VPt2Se6 (P-3m1)

This crystal was built from TaPt2Se6 (P-3m1; itself made from PtSe2 by substitution) by replacing Ta by V.

VASP relaxed the cell in rev-vdW-DF2, with PBE PAW potentials (V_sv, Se, Pt), a 500 eV cutoff, Gaussian smearing of 0.1 eV.

Computing times, on virtual CPUs of a shared server
Method | k-points | One run
rev-vdW-DF2 (VASP) | 11×11×2 | 2.7 min on 8 CPUs
One run is the wall time to compute the 9-atom cell from scratch, at fixed geometry with those k-points, plus any analysis of its bands, orbitals and charges, which differs between methods.

A machine-learned potential finds that this structure, once disturbed, distorts and gains at least 8 meV per atom. The density of states is a broadened average over interpolated bands, and can be 20% or more from the value at the Fermi level itself. The spins were started parallel, and another order may lie lower.

The crystal is trigonal (P-3m1). Its primitive cell in JSON:
{"lattice_angstrom": [[3.6943, 0.0, 0.0], [-1.8472, 3.1994, 0.0], [0.0, 0.0, 15.8525]], "species": ["Se", "Se", "Se", "Se", "Se", "Se", "V", "Pt", "Pt"], "fractional": [[0.6667, 0.3333, 0.2516], [0.3333, 0.6667, 0.0888], [0.6667, 0.3333, 0.5792], [0.3333, 0.6667, 0.4208], [0.6667, 0.3333, 0.9112], [0.3333, 0.6667, 0.7484], [0.0, 0.0, 0.0], [0.0, 0.0, 0.3365], [0.0, 0.0, 0.6635]]}

Property | rev-vdW-DF2
Formation energy (eV/atom) | −0.451
Spin moment per atom (μB) | 0.14
Volume per atom (Å³) | 20.82
Density of states at E_F (states/eV per atom) | 0.41

It has no band gap in rev-vdW-DF2, and the states at the Fermi level are mainly V d and Se p.